Crystal record: Cs4H4Se3S (Cm)

This crystal was built from RbHS (P21/m) by replacing Rb by Cs, then replacing 75% of the S by Se in an ordered pattern.

How was it computed?
The geometry is from r2SCAN (our DFT code, 500 eV cutoff) under symmetry constraints. Single-point runs followed with the hybrid HSE06 (VASP). Values from PBEsol (our DFT code) follow a separate relaxation.

Computing times, on virtual CPUs of a shared AMD EPYC server
Method | k-points | One run
r2SCAN (our DFT code) | 4×4×4 | 1.9 min on 1 CPU
PBEsol (our DFT code) | 4×4×4 | 66 s on 1 CPU
r2SCAN+D3(BJ)-ATM (our DFT code) | 4×4×4 | 73 s on 1 CPU
HSE06 (VASP) | 2×2×2 | not given
One run is the wall time to compute the 12-atom cell from scratch, at fixed geometry with those k-points, plus any analysis of its bands, orbitals and charges, which differs between methods.

The formation energy's elemental references include the S8 molecule.

Where are the atoms?
{"space_group": "Cm (No. 8)", "abc_angstrom": [9.857, 11.215, 8.008], "angles": [90, 114.55, 90], "sites": [["H", "4b", 0.4394, 0.2543, 0.1044], ["H", "2a", 0.8177, 0, 0.9014], ["H", "2a", 0.3087, 0, 0.8807], ["Se", "4b", 0.3779, 0.2513, 0.2427], ["Se", "2a", 0.8734, 0, 0.7575], ["S", "2a", 0.3698, 0, 0.7586], ["Cs", "4b", 0.1123, 0.2529, 0.7453], ["Cs", "2a", 0.6299, 0, 0.2469], ["Cs", "2a", 0.1413, 0, 0.2702]]}

What does the calculation predict?
Property | r2SCAN | HSE06 | PBEsol
Band gap (eV) | 3.28 | 3.80 | 2.71
Formation energy (eV/atom) | −0.871 | n/a | −0.741
Volume per atom (Å³) | 33.55 | n/a | 31.72
Harmonic-mean electron mass (m_e) | 0.391 | n/a | 0.355
Harmonic-mean hole mass (m_e) | 1.17 | n/a | 0.94
Mean electronic permittivity | 2.81 | n/a | 3.14

In r2SCAN the gap is direct in this ordered cell; the valence edge is mainly Se p.

What is known of its stability?
At 0 K, r2SCAN finds a vibration that is very soft or unstable.